Relaxed structures: MgFe4Sn6

Films of MgFe4Sn6 were cut with (001) or (100) faces. Each has the bulk's composition, and bare surfaces. Indices refer to the conventional cell of the ordered crystal (I-42m). The in-plane lattice was held at the bulk's, and all atoms relaxed.

MgFe4Sn6 (I-42m), spin-polarized, relaxed in PBEsol:
{"group": "I-42m", "cell": {"a": 6.51, "c": 9.531}, "sites": [["Fe", "8i", 0.1579, 0.1579, 0.5748], ["Mg", "2a", 0, 0, 0], ["Sn", "4c", 0, 0.5, 0], ["Sn", "8i", 0.1775, 0.1775, 0.2824]]}

The (001) surface of MgFe4Sn6 (I-42m), 9.5 Å film, spin-polarized, relaxed in r2SCAN:
22
Lattice="6.8105 0 0 0 6.8105 0 0 0 21.9135" pbc="T T F"
Sn 1.068 1.068 6.219
Sn 5.743 5.743 6.219
Sn 3.405 0 8.058
Fe 5.787 1.024 8.138
Sn 0 3.405 8.058
Fe 1.024 5.787 8.138
Mg 3.405 3.405 8.43
Fe 1.166 1.166 9.1
Fe 5.644 5.644 9.1
Sn 5.723 1.088 10.762
Sn 1.088 5.723 10.762
Sn 2.317 2.317 11.152
Sn 4.493 4.493 11.152
Fe 4.572 2.239 12.814
Fe 2.239 4.572 12.814
Mg 0 0 13.483
Fe 2.382 2.382 13.775
Fe 4.429 4.429 13.775
Sn 3.405 0 13.856
Sn 0 3.405 13.856
Sn 4.473 2.337 15.694
Sn 2.337 4.473 15.694

The (001) surface of MgFe4Sn6 (I-42m), 9.5 Å film, spin-polarized, relaxed in PBEsol:
22
Lattice="6.5096 0 0 0 6.5096 0 0 0 21.9135" pbc="T T F"
Sn 1.11 1.11 6.173
Sn 5.399 5.399 6.173
Fe 5.642 0.868 8.046
Fe 0.868 5.642 8.046
Sn 3.255 0 8.121
Sn 0 3.255 8.121
Mg 3.255 3.255 8.436
Fe 1.146 1.146 9.178
Fe 5.364 5.364 9.178
Sn 5.405 1.105 10.664
Sn 1.105 5.405 10.664
Sn 2.15 2.15 11.249
Sn 4.359 4.359 11.249
Fe 4.401 2.109 12.736
Fe 2.109 4.401 12.736
Mg 0 0 13.478
Sn 3.255 0 13.793
Sn 0 3.255 13.793
Fe 2.387 2.387 13.868
Fe 4.122 4.122 13.868
Sn 4.365 2.144 15.741
Sn 2.144 4.365 15.741

The (100) surface of MgFe4Sn6 (I-42m), 9.8 Å film, spin-polarized, relaxed in r2SCAN:
33
Lattice="6.8105 0 0 0 9.5308 0 0 0 21.8205" pbc="T T F"
Sn 4.286 2.284 6.377
Sn 2.525 7.247 6.377
Fe 2.339 0.422 6.469
Fe 4.471 9.108 6.469
Sn 0 4.765 7.327
Sn 0 0 7.42
Mg 3.405 4.765 7.843
Fe 4.504 0.534 8.632
Sn 2.143 2.166 8.578
Sn 4.667 7.365 8.578
Fe 2.306 8.997 8.632
Sn 5.676 2.649 9.619
Sn 1.134 6.882 9.619
Fe 1.061 4.222 9.797
Fe 5.75 5.309 9.797
Mg 0 0 10.91
Sn 3.405 0 10.91
Sn 3.405 4.765 10.91
Fe 5.75 4.222 12.023
Fe 1.061 5.309 12.023
Sn 1.134 2.649 12.202
Sn 5.676 6.882 12.202
Fe 2.306 0.534 13.189
Sn 4.667 2.166 13.242
Sn 2.143 7.365 13.242
Fe 4.504 8.997 13.189
Mg 3.405 4.765 13.978
Sn 0 0 14.4
Sn 0 4.765 14.494
Fe 4.471 0.422 15.352
Sn 2.525 2.284 15.443
Sn 4.286 7.247 15.443
Fe 2.339 9.108 15.352

The (100) surface of MgFe4Sn6 (I-42m), 9.8 Å film, spin-polarized, relaxed in PBEsol:
33
Lattice="6.5096 0 0 0 9.5309 0 0 0 21.8205" pbc="T T F"
Sn 4.268 2.248 6.469
Sn 2.241 7.283 6.469
Fe 2.27 0.503 6.671
Fe 4.24 9.027 6.671
Sn 0 4.765 7.41
Sn 0 0 7.604
Mg 3.255 4.765 7.857
Fe 4.28 0.629 8.698
Sn 2.088 2.148 8.707
Sn 4.421 7.383 8.707
Fe 2.229 8.902 8.698
Sn 5.388 2.681 9.685
Sn 1.121 6.85 9.685
Fe 1.015 4.149 9.845
Fe 5.495 5.382 9.845
Mg 0 0 10.91
Sn 3.255 0 10.91
Sn 3.255 4.765 10.91
Fe 5.495 4.149 11.975
Fe 1.015 5.382 11.975
Sn 1.121 2.681 12.135
Sn 5.388 6.85 12.135
Fe 2.229 0.629 13.122
Sn 4.421 2.148 13.113
Sn 2.088 7.383 13.113
Fe 4.28 8.902 13.122
Mg 3.255 4.765 13.963
Sn 0 0 14.216
Sn 0 4.765 14.41
Fe 4.24 0.503 15.15
Fe 2.27 9.027 15.15
Sn 2.241 2.248 15.351
Sn 4.268 7.283 15.351
